Relaxed structures: MgTe

In strained MgTe, one Te atom in 18 was replaced by Br, I or Bi. All runs used one cell of 36 atoms, in which the atoms and the lattice normal to the strained plane relaxed.

MgTe (P63mc), under -0.5% of biaxial strain in the (0001) plane, relaxed in PBE (VASP):
{"group": "P6_3mc", "cell": {"a": 4.585, "c": 7.529}, "sites": [["Mg", "2b", "1/3", "2/3", 0.0023], ["Te", "2b", "1/3", "2/3", 0.6277]]}

Br substituting for Te in MgTe (P63mc), under -0.5% of biaxial strain in the (0001) plane, 1 in 18, spin-polarized, relaxed in PBE (VASP):
{"group": "R3m", "cell": {"a": 13.754, "c": 22.629}, "sites": [["Br", "3a", 0, 0, 0.3449], ["Mg", "3a", 0, 0, 0.2187], ["Mg", "3a", 0, 0, 0.5555], ["Mg", "3a", 0, 0, 0.8892], ["Mg", "9b", 0.2218, 0.4436, 0.0546], ["Mg", "9b", 0.2218, 0.4437, 0.7214], ["Mg", "9b", 0.2219, 0.111, 0.7223], ["Mg", "18c", 0, 0.3326, 0.5547], ["Te", "3a", 0, 0, 0.014], ["Te", "3a", 0, 0, 0.68], ["Te", "9b", 0.2211, 0.1106, 0.5122], ["Te", "9b", 0.2219, 0.111, 0.8468], ["Te", "9b", 0.222, 0.444, 0.8466], ["Te", "18c", 0.0005, 0.3346, 0.0129]]}

I substituting for Te in MgTe (P63mc), under -0.5% of biaxial strain in the (0001) plane, 1 in 18, spin-polarized, relaxed in PBE (VASP):
{"group": "R3m", "cell": {"a": 13.754, "c": 22.762}, "sites": [["I", "3a", 0, 0, 0.3447], ["Mg", "3a", 0, 0, 0.2096], ["Mg", "3a", 0, 0, 0.5558], ["Mg", "3a", 0, 0, 0.8901], ["Mg", "9b", 0.2157, 0.4314, 0.0575], ["Mg", "9b", 0.2209, 0.1105, 0.7232], ["Mg", "9b", 0.2214, 0.4427, 0.7209], ["Mg", "18c", 0.0006, 0.3334, 0.5548], ["Te", "3a", 0, 0, 0.0146], ["Te", "3a", 0, 0, 0.6797], ["Te", "9b", 0.2207, 0.4415, 0.8451], ["Te", "9b", 0.2215, 0.1108, 0.847], ["Te", "9b", 0.2217, 0.1109, 0.5133], ["Te", "18c", 0.002, 0.3342, 0.3458]]}

Bi substituting for Te in MgTe (P63mc), under -0.5% of biaxial strain in the (0001) plane, 1 in 18, spin-polarized, relaxed in PBE (VASP):
{"group": "R3m", "cell": {"a": 13.754, "c": 22.764}, "sites": [["Bi", "3a", 0, 0, 0.3411], ["Mg", "3a", 0, 0, 0.216], ["Mg", "3a", 0, 0, 0.5561], ["Mg", "3a", 0, 0, 0.8876], ["Mg", "9b", 0.2214, 0.4429, 0.0587], ["Mg", "9b", 0.2219, 0.4438, 0.7199], ["Mg", "9b", 0.2221, 0.4442, 0.3888], ["Mg", "18c", 0.0018, 0.3338, 0.8886], ["Te", "3a", 0, 0, 0.0119], ["Te", "3a", 0, 0, 0.6805], ["Te", "9b", 0.2211, 0.4423, 0.8435], ["Te", "9b", 0.2218, 0.4437, 0.1822], ["Te", "9b", 0.2219, 0.4438, 0.5131], ["Te", "18c", 0.0001, 0.3322, 0.3461]]}
